Computed properties of Pt3S4 (Fd-3m)

Pt3S4 was derived from Ni3S4 (Fd-3m) by replacing Ni by Pt.

Method
PBEsol: plane-wave DFT (VASP), gave the structure
PET-OMat-S: machine-learned potential, relaxed for itself
LAK: meta-GGA DFT (VASP), at the PBEsol geometry

Computing times, on virtual CPUs of a shared server
Method | k-points | One run
PBEsol (VASP) | 6×6×6 | 2.2 min on 2 CPUs
LAK (VASP) | 6×6×6 | 6.8 min on 6 CPUs
PET-OMat-S | n/a | under 1 s on 1 CPU
One run is the wall time to compute the 14-atom cell from scratch, at fixed geometry with those k-points, plus any analysis of its bands, orbitals and charges, which differs between methods.

Spin-orbit coupling is left out of the properties listed below, though the crystal holds Pt. The formation energy's elemental references include the S8 molecule. A review of the runs doubts the band gap from LAK (VASP), as the k-points may have missed a band edge, or a crossing of bands.

Structure
{"space_group": "Fd-3m (No. 227, origin choice 1)", "abc_angstrom": [9.938, 9.938, 9.938], "angles": [90, 90, 90], "sites": [["S", "32e", 0.1348, 0.1348, 0.3652], ["Pt", "16c", 0.125, 0.125, 0.125], ["Pt", "8b", 0, 0, 0.5]]}

Stability
At 0 K, PBEsol finds no imaginary vibration at the zone centre, though PET-OMat-S finds it unstable, with imaginary vibration at the zone centre (down to 32i cm⁻¹).

Properties
Property | Method and value
Band gap (eV) | PBEsol gives 0.00, LAK gives 0.15
Formation energy (eV/atom) | PBEsol gives −0.373, PET-OMat-S gives −0.294
Volume per atom (Å³) | PBEsol gives 17.53, PET-OMat-S gives 18.25
Bulk modulus (GPa) | PBEsol gives 147
Shear modulus (GPa) | PBEsol gives 49
Highest TO phonon at Γ (cm⁻¹) | PBEsol gives 436, PET-OMat-S gives 398

It has no band gap in PBEsol.